Relaxed structures: FeMoO4

In FeMoO4, one Fe atom in 4 (site 1 of 2) was replaced by Al, Co or Bi. All runs used one cell of 24 atoms, in which the atoms and the lattice relaxed.

FeMoO4 (C2/m), spin-polarized, relaxed in HSE06:
{"group": "C2/m", "cell": {"a": 9.798, "b": 8.975, "c": 7.638, "beta": 113.13}, "sites": [["Fe", "4g", 0, 0.1947, 0], ["Fe", "4i", 0.1966, 0, 0.3457], ["Mo", "4h", 0, 0.2138, 0.5], ["Mo", "4i", 0.2164, 0, 0.8585], ["O", "4i", 0.1472, 0, 0.5869], ["O", "4i", 0.1519, 0, 0.0549], ["O", "8j", 0.001, 0.1507, 0.2645], ["O", "8j", 0.1496, 0.3323, 0.5761], ["O", "8j", 0.1662, 0.35, 0.0872]]}

Al substituting for Fe (site 1 of 2) in FeMoO4 (C2/m), 1 in 4, spin-polarized, relaxed in r2SCAN:
24
Lattice="4.7797 -4.3775 -0.3446 4.7797 4.3775 -0.3446 -2.4719 0 7.1446" pbc="T T T"
Al 4.78 -2.72 -0.345
Fe 4.78 2.651 -0.345
O 6.081 -1.433 0.064
O 6.069 1.309 0.151
O 1.26 0.153 0.344
Mo 7.123 -0.043 0.451
O 4.147 -3.007 1.434
O 4.096 3.054 1.472
Fe 1.044 -0.001 2.345
O 7.093 0.003 2.37
O 2.266 -1.403 2.764
O 2.249 1.404 2.814
Mo 3.544 -2.509 3.228
Mo 3.544 2.504 3.228
O 4.839 1.404 3.642
O 4.821 -1.403 3.691
O -0.005 0.003 4.085
Fe 6.043 -0.001 4.11
O 2.94 -3.007 5.021
O 2.992 3.054 4.983
Mo -0.036 -0.043 6.004
O 5.827 0.153 6.112
O 1.018 1.309 6.305
O 1.007 -1.433 6.391

Al substituting for Fe (site 1 of 2) in FeMoO4 (C2/m), 1 in 4, spin-polarized, relaxed in PBEsol:
24
Lattice="4.7513 -4.3357 -0.3685 4.7513 4.3357 -0.3685 -2.4915 0 7.1638" pbc="T T T"
Al 4.751 -2.701 -0.368
Fe 4.751 2.631 -0.368
O 6.041 -1.413 0.044
O 6.045 1.333 0.125
Mo 7.098 -0.032 0.417
O 1.257 0.148 0.358
O 4.091 -2.989 1.406
O 4.044 3.021 1.449
Fe 1.017 -0.014 2.341
O 7.039 0.005 2.349
O 2.224 -1.394 2.772
O 2.204 1.381 2.814
Mo 3.506 -2.508 3.213
Mo 3.506 2.486 3.213
O 4.807 1.381 3.612
O 4.787 -1.394 3.655
O -0.028 0.005 4.078
Fe 5.994 -0.014 4.086
O 2.92 -2.989 5.021
O 2.967 3.021 4.977
Mo -0.086 -0.032 6.01
O 5.754 0.148 6.069
O 0.966 1.333 6.302
O 0.97 -1.413 6.383

Co substituting for Fe (site 1 of 2) in FeMoO4 (C2/m), 1 in 4, spin-polarized, relaxed in r2SCAN:
24
Lattice="4.8002 -4.4118 -0.3846 4.8002 4.4118 -0.3846 -2.537 0 7.2148" pbc="T T T"
Co 4.8 -2.686 -0.385
Fe 4.8 2.678 -0.385
O 6.114 -1.358 0.058
O 6.142 1.367 0.073
O 1.298 -0.017 0.35
Mo 7.16 -0.021 0.407
O 4.104 -3.085 1.526
O 4.098 3.075 1.491
Fe 0.983 0.028 2.312
O 7.068 -0.019 2.353
O 2.235 -1.398 2.787
O 2.238 1.416 2.794
Mo 3.532 -2.488 3.223
Mo 3.532 2.521 3.223
O 4.828 -1.398 3.659
O 4.826 1.416 3.651
O -0.005 -0.019 4.092
Fe 6.08 0.028 4.133
O 2.96 -3.085 4.92
O 2.966 3.075 4.955
Mo -0.097 -0.021 6.039
O 5.766 -0.017 6.095
O 0.95 -1.358 6.387
O 0.921 1.367 6.373

Co substituting for Fe (site 1 of 2) in FeMoO4 (C2/m), 1 in 4, spin-polarized, relaxed in PBEsol:
24
Lattice="4.7699 -4.3566 -0.4098 4.7699 4.3566 -0.4098 -2.5573 0 7.2352" pbc="T T T"
Co 4.77 -2.681 -0.41
Fe 4.77 2.655 -0.41
O 6.063 -1.367 0.032
O 6.085 1.364 0.057
O 1.302 0.005 0.341
Mo 7.119 -0.023 0.375
O 4.049 3.031 1.45
O 4.056 -3.039 1.481
Fe 0.962 0.024 2.295
O 7.024 -0.013 2.326
O 2.189 -1.385 2.785
O 2.191 1.403 2.788
Mo 3.491 -2.481 3.208
Mo 3.491 2.507 3.208
O 4.793 -1.385 3.63
O 4.791 1.403 3.628
O -0.042 -0.013 4.09
Fe 6.02 0.024 4.121
O 2.926 -3.039 4.934
O 2.933 3.031 4.966
Mo -0.137 -0.023 6.04
O 5.68 0.005 6.075
O 0.919 -1.367 6.383
O 0.897 1.364 6.358

Co substituting for Fe (site 1 of 2) in FeMoO4 (C2/m), 1 in 4, spin-polarized, relaxed in HSE06:
24
Lattice="4.8979 -4.491 -0.3699 4.8979 4.491 -0.3699 -2.5706 0 7.1635" pbc="T T T"
Co 4.898 -2.78 -0.37
Fe 4.898 2.721 -0.37
O 6.3 -1.351 0.082
O 6.317 1.341 0.076
O 1.317 -0.002 0.316
Mo 7.314 -0.015 0.426
O 4.15 -3.132 1.515
O 4.12 3.152 1.507
Fe 1.004 0.001 2.331
O 7.237 0.009 2.333
O 2.331 -1.48 2.795
O 2.319 1.496 2.834
Mo 3.613 -2.532 3.212
Mo 3.613 2.552 3.212
O 4.894 -1.48 3.629
O 4.906 1.496 3.589
O -0.012 0.009 4.091
Fe 6.221 0.001 4.093
O 3.075 -3.132 4.909
O 3.105 3.152 4.917
Mo -0.088 -0.015 5.998
O 5.908 -0.002 6.107
O 0.925 -1.351 6.341
O 0.908 1.341 6.348

Bi substituting for Fe (site 1 of 2) in FeMoO4 (C2/m), 1 in 4, spin-polarized, relaxed in r2SCAN:
24
Lattice="5.0236 -4.376 -0.3375 5.0236 4.376 -0.3375 -2.5693 0 7.4086" pbc="T T T"
Bi 5.024 -2.332 -0.337
Fe 5.024 2.641 -0.337
O 6.391 1.232 0.175
O 7.009 -1.473 0.291
O 1.284 0.089 0.33
Mo 7.668 0.105 0.599
O 4.29 -3.092 1.595
O 4.451 3.042 1.692
Fe 1.145 -0.078 2.467
O 7.497 0.055 2.515
O 2.42 -1.389 2.933
O 2.441 1.377 2.88
Mo 3.739 -2.499 3.367
Mo 3.739 2.456 3.367
O 5.058 -1.389 3.801
O 5.037 1.377 3.854
O -0.019 0.055 4.218
Fe 6.333 -0.078 4.267
O 3.027 3.042 5.042
O 3.187 -3.092 5.139
Mo -0.19 0.105 6.134
O 0.469 -1.473 6.442
O 6.194 0.089 6.404
O 1.086 1.232 6.559

Bi substituting for Fe (site 1 of 2) in FeMoO4 (C2/m), 1 in 4, spin-polarized, relaxed in PBEsol:
24
Lattice="4.9998 -4.3399 -0.3555 4.9998 4.3399 -0.3555 -2.5852 0 7.3872" pbc="T T T"
Bi 5 -2.314 -0.356
Fe 5 2.612 -0.356
O 6.372 1.252 0.15
O 6.959 -1.471 0.264
O 1.284 0.087 0.338
Mo 7.643 0.1 0.567
O 4.281 -3.061 1.59
O 4.403 3.019 1.639
Fe 1.121 -0.084 2.426
O 7.456 0.053 2.495
O 2.394 -1.378 2.898
O 2.404 1.355 2.869
Mo 3.707 -2.486 3.338
Mo 3.707 2.444 3.338
O 5.02 -1.378 3.778
O 5.01 1.355 3.807
O -0.041 0.053 4.181
Fe 6.293 -0.084 4.25
O 3.011 3.019 5.037
O 3.133 -3.061 5.086
Mo -0.228 0.1 6.11
O 6.13 0.087 6.338
O 0.456 -1.471 6.412
O 1.042 1.252 6.527

Bi substituting for Fe (site 1 of 2) in FeMoO4 (C2/m), 1 in 4, spin-polarized, relaxed in HSE06:
24
Lattice="5.0786 -4.4589 -0.3108 5.0786 4.4589 -0.3108 -2.5606 0 7.3719" pbc="T T T"
Bi 5.079 -2.437 -0.311
Fe 5.079 2.719 -0.311
O 7.067 -1.436 0.314
O 1.313 0.16 0.291
O 6.52 1.235 0.267
Mo 7.754 0.101 0.646
O 4.374 -3.203 1.628
O 4.49 3.076 1.682
Fe 1.163 -0.124 2.462
O 7.649 0.046 2.539
O 2.512 -1.43 2.945
O 2.526 1.465 2.901
Mo 3.798 -2.569 3.375
Mo 3.798 2.507 3.375
O 5.085 -1.43 3.805
O 5.07 1.465 3.849
O -0.052 0.046 4.211
Fe 6.433 -0.124 4.289
O 3.223 -3.203 5.122
O 3.106 3.076 5.068
Mo -0.158 0.101 6.104
O 0.53 -1.436 6.436
O 6.283 0.16 6.459
O 1.076 1.235 6.484
